Relaxed structures: Ta6SnGe

In Ta6SnGe, one Ge atom in 4 was replaced by Si or As. All runs used one cell of 32 atoms, in which the atoms and the lattice relaxed.

Si substituting for Ge in Ta6SnGe (Pm-3), 1 in 4, relaxed in PBEsol (GPAW):
{"group": "Im-3", "cell": {"a": 10.378}, "sites": [["Ge", "6b", 0, 0, 0.5], ["Si", "2a", 0, 0, 0], ["Sn", "8c", 0.25, 0.25, 0.25], ["Ta", "24g", 0, 0.1232, 0.2467], ["Ta", "24g", 0, 0.3767, 0.2506]]}

As substituting for Ge in Ta6SnGe (Pm-3), 1 in 4, relaxed in PBEsol (GPAW):
{"group": "Im-3", "cell": {"a": 10.384}, "sites": [["As", "2a", 0, 0, 0], ["Ge", "6b", 0, 0, 0.5], ["Sn", "8c", 0.25, 0.25, 0.25], ["Ta", "24g", 0, 0.1237, 0.2497], ["Ta", "24g", 0, 0.3767, 0.2506]]}
